Relaxed structures: VTaO4

Films of VTaO4 with (010) faces were cut to different thicknesses. Each has the bulk's composition, and bare surfaces. Indices refer to the conventional cell of the ordered crystal (Cmmm). On the tetragonal axes of the simpler crystal in which V and Ta aren't told apart, (010) is of the type {110}. The in-plane lattice was held at the bulk's, and all atoms relaxed.

The (010) surface of VTaO4 (Cmmm), 6.7 Å film, spin-polarized, relaxed in PBEsol:
12
Lattice="2.9931 0 0 0 6.5486 0 0 0 18.9681" pbc="T T F"
O 1.497 0 6.429
Ta 0 0 7.611
O 0 2.008 7.758
O 0 4.541 7.758
V 1.497 3.275 8.059
O 1.497 0 9.039
O 1.497 3.275 9.929
V 1.497 0 10.909
O 0 1.267 11.21
O 0 5.282 11.21
Ta 0 3.275 11.358
O 1.497 3.275 12.539

The (010) surface of VTaO4 (Cmmm), 10.0 Å film, spin-polarized, relaxed in PBEsol:
18
Lattice="2.9931 0 0 0 6.5486 0 0 0 22.2948" pbc="T T F"
O 1.497 0 6.536
Ta 0 0 7.726
O 0 2.024 7.689
O 0 4.525 7.69
V 1.497 3.275 7.927
O 1.497 0.001 9.13
O 1.497 3.274 9.781
V 1.497 0 11.147
O 0 1.3 11.148
Ta 0 3.275 11.147
O 0 5.249 11.147
O 1.497 3.275 12.514
O 1.497 0 13.165
V 1.497 3.275 14.368
Ta 0 0 14.569
O 0 2.024 14.605
O 0 4.525 14.606
O 1.497 0.001 15.758

The (010) surface of VTaO4 (Cmmm), 13.3 Å film, spin-polarized, relaxed in PBEsol:
24
Lattice="2.9931 0 0 0 6.5486 0 0 0 25.6214" pbc="T T F"
O 1.497 0 6.477
Ta 0 0.001 7.667
O 0 2.022 7.722
O 0 4.529 7.727
V 1.497 3.275 7.995
O 1.497 0.003 9.069
O 1.497 3.275 9.864
V 1.497 0.001 11.032
O 0 1.299 11.115
O 0 5.251 11.115
Ta 0 3.275 11.239
O 1.497 3.275 12.542
O 1.497 0 13.08
Ta 0 0 14.383
O 0 1.976 14.506
O 0 4.573 14.506
V 1.497 3.274 14.59
O 1.497 0 15.757
O 1.497 3.272 16.552
V 1.497 0 17.627
O 0 1.253 17.899
O 0 5.295 17.894
Ta 0 3.274 17.954
O 1.497 3.276 19.145
